Relaxed structures: Pt2Ge

In Pt2Ge, one Pt atom in 18 (11-fold site) was replaced by Nb, Ru or W. All runs used one cell of 27 atoms, in which the atoms and the lattice relaxed.

Nb substituting for Pt (11-fold site) in Pt2Ge (P31m), 1 in 18, relaxed in PBEsol:
27
Lattice="-3.3716 5.6267 3.653 -3.3716 -5.6267 3.653 6.737 0 3.6504" pbc="T T T"
Pt -1.479 -2.05 3.638
Ge -0.101 0 3.606
Pt 2.555 0 3.623
Pt -1.479 2.05 3.638
Ge 3.359 -1.902 5.24
Pt 4.872 0 5.245
Ge 3.359 1.902 5.24
Pt 0.875 -1.501 5.445
Pt 0.875 1.501 5.445
Pt -2.434 -4.093 5.474
Ge -0.018 -3.738 5.517
Pt -1.96 0 5.539
Ge -0.018 3.738 5.517
Pt -2.434 4.093 5.474
Ge -3.426 -1.921 5.78
Ge -3.426 1.921 5.78
Pt 2.341 -3.108 7.287
Pt -1.31 -2.144 7.336
Ge -6.714 0 7.299
Ge 0.007 0 7.292
Nb 2.817 0 7.254
Pt -1.31 2.144 7.336
Pt 2.341 3.108 7.287
Pt -4.133 0 7.391
Pt 0.931 -1.475 9.112
Pt 0.931 1.475 9.112
Pt -1.855 0 9.265

Ru substituting for Pt (11-fold site) in Pt2Ge (P31m), 1 in 18, relaxed in PBEsol:
27
Lattice="-3.3963 5.7921 3.5118 -3.3963 -5.7921 3.5118 6.7463 0 3.4689" pbc="T T T"
Ge 0.06 0 3.406
Pt -1.123 -2.253 3.464
Pt 2.575 0 3.462
Pt -1.123 2.253 3.464
Pt -2.442 -4.179 5.106
Pt -2.442 4.179 5.106
Ge -3.367 -1.895 5.217
Pt 4.906 0 5.167
Ge -3.367 1.895 5.217
Pt 0.936 -1.52 5.294
Pt -1.711 0 5.252
Pt 0.936 1.52 5.294
Ge -0.06 -3.779 5.421
Ge -0.06 3.779 5.421
Ge 3.324 -1.767 5.595
Ge 3.324 1.767 5.595
Pt -4.303 0 6.74
Pt 2.036 -3.658 6.899
Pt 2.036 3.658 6.899
Pt -1.458 -2.242 7.003
Pt -1.458 2.242 7.003
Ge -0.009 0 7.149
Ru 2.529 0 7.248
Pt -2.105 0 8.598
Pt 0.856 -1.859 8.663
Pt 0.856 1.859 8.663
Ge -0.065 0 10.289

W substituting for Pt (11-fold site) in Pt2Ge (P31m), 1 in 18, relaxed in PBEsol:
27
Lattice="-3.2854 5.6673 3.7343 -3.2854 -5.6673 3.7343 6.5874 0 3.7546" pbc="T T T"
Pt 2.584 0 3.645
Pt -1.319 -2.157 3.821
Ge -0.066 0 3.757
Ge 6.374 0 3.767
Pt -1.319 2.157 3.821
Ge 3.376 -1.906 5.215
Ge 3.376 1.906 5.215
Pt 0.941 -1.522 5.521
Pt 0.941 1.522 5.521
Pt -2.495 -4.149 5.593
Ge -0.048 -3.753 5.576
Pt -1.919 0 5.631
Ge -0.048 3.753 5.576
Pt -2.495 4.149 5.593
Pt 4.756 0 5.669
Ge -3.364 -1.893 6.035
Ge -3.364 1.893 6.035
Pt -1.197 -2.173 7.42
Ge 0.072 0 7.429
Pt -1.197 2.173 7.42
Pt 2.487 -2.714 7.51
W 2.594 0 7.493
Pt 2.487 2.714 7.51
Pt -4.134 0 7.564
Pt -1.811 0 9.286
Pt 0.807 -1.476 9.435
Pt 0.807 1.476 9.435
